Crystal record: W3MoC4 (P-6m2)

The starting structure is that of WC (P-6m2), with 1/4 of the W replaced by Mo in one ordered arrangement.

The geometry is from r2SCAN (our DFT code, 500 eV cutoff) under symmetry constraints. Values from PBEsol (our DFT code) and the machine-learned potential PET-OMat-S follow a separate relaxation.

Computing times, on virtual CPUs of a shared AMD EPYC server
Method | k-points | One run
r2SCAN (our DFT code) | 16×16×4 | 69 s on 1 CPU
PBEsol (our DFT code) | 16×16×4 | 43 s on 1 CPU
revTPSS (VASP) | 16×16×4 | not given
mBEEF (VASP) | 16×16×4 | not given
HSE06 (our DFT code) | 13×13×3 | 50 s on 4 CPUs
HISS (our DFT code) | 13×13×3 | 48 s on 4 CPUs
PET-OMat-S | n/a | under 1 s on 1 CPU
PBEsol+DMFT (w2dynamics) | 20×20×4 | not given
One run is the wall time to compute the 8-atom cell from scratch, at fixed geometry with those k-points, plus any analysis of its bands, orbitals and charges, which differs between methods. DMFT's k-points and times are for primitive cells, which can have fewer atoms, and one run covers its bands and all the iterations of its loop.

The formation energy's elemental references include diamond-cubic C. The resistivity is only the part that phonons cause in a perfect, ordered crystal, by the Boltzmann equation with harmonic phonons and no thermal expansion. In tests, half of 74 compounds measured 1.1 to 2 times r2SCAN's value, or 1.2 to 2.1 times PBEsol's, in part from their defects. A quarter measured more, carbides often several times as much, and a few about a third less than was computed. Spin-orbit coupling is left out, and can matter with W: in tests with Ta, W, Re, Ir and Pt, leaving it out put the resistivity 4 to 36% low. The mean over directions is the inverse of the mean conductivity, and is near a polycrystal's value.

The crystal is hexagonal (P-6m2). Its primitive cell in extended XYZ format, in Å:
8
Lattice="2.9117 0 0 -1.4558 2.5216 0 0 0 11.327" pbc="T T T"
C 0 1.681 4.246
C 0 1.681 7.081
C 0 1.681 9.912
C 0 1.681 1.415
Mo 0 0 0
W 0 0 2.827
W 0 0 5.664
W 0 0 8.5

Method | Formation energy (eV/atom) | Volume per atom (Å³) | Resistivity from phonons at 300 K (mean over directions), in μΩ cm | Bulk modulus (GPa)
r2SCAN | −0.229 | 10.40 | 11.9 | n/a
PBEsol | −0.243 | 10.25 | 10.4 | 400
PET-OMat-S | −0.190 | 10.53 | n/a | 369

It has no band gap in r2SCAN, and the states at the Fermi level are mainly W d, C p and Mo d. It has none in HSE06 or HISS either. Dynamical mean-field theory (PBEsol+DMFT in w2dynamics; U = 3.2 eV and J = 0.53 eV on Mo d) describes the paramagnet at 600 K. Such results depend on U and J. The paramagnet is a Fermi liquid. It has a mass enhancement of 1.0 and no large unscreened d moment.

At 0 K, r2SCAN finds no imaginary vibration in a supercell of 400 atoms.